Relaxed structures: MgSiSe3

In MgSiSe3 at 1.5 GPa, every Se atom was replaced by S or Te. Each began in the structure of MgSiSe3, and the atoms and the lattice relaxed at 1.5 GPa within its symmetry.

MgSiS3 (Cm), at 1.5 GPa, relaxed in rVV10:
{"group": "Cm", "cell": {"a": 13.79, "b": 3.407, "c": 8.902, "beta": 95.45}, "sites": [["Mg", "2a", 0.1841, 0.5, 0.546], ["Mg", "2a", 0.282, 0.5, 0.1491], ["S", "2a", 0.0844, 0.5, 0.0184], ["S", "2a", 0.0965, 0, 0.6734], ["S", "2a", 0.2243, 0, 0.3429], ["S", "2a", 0.3017, 0, 0.9542], ["S", "2a", 0.3595, 0.5, 0.6329], ["S", "2a", 0.4446, 0.5, 0.321], ["Si", "2a", 0.1484, 0, 0.904], ["Si", "2a", 0.3744, 0, 0.4581]]}

MgSiTe3 (Cm), at 1.5 GPa, relaxed in rVV10:
{"group": "Cm", "cell": {"a": 15.513, "b": 3.963, "c": 9.87, "beta": 95.91}, "sites": [["Mg", "2a", 0.1841, 0.5, 0.5439], ["Mg", "2a", 0.2894, 0.5, 0.1509], ["Si", "2a", 0.1455, 0, 0.9046], ["Si", "2a", 0.3753, 0, 0.4636], ["Te", "2a", 0.0765, 0.5, 0.0288], ["Te", "2a", 0.087, 0, 0.6575], ["Te", "2a", 0.2196, 0, 0.3321], ["Te", "2a", 0.3112, 0, 0.949], ["Te", "2a", 0.3565, 0.5, 0.654], ["Te", "2a", 0.4549, 0.5, 0.3156]]}
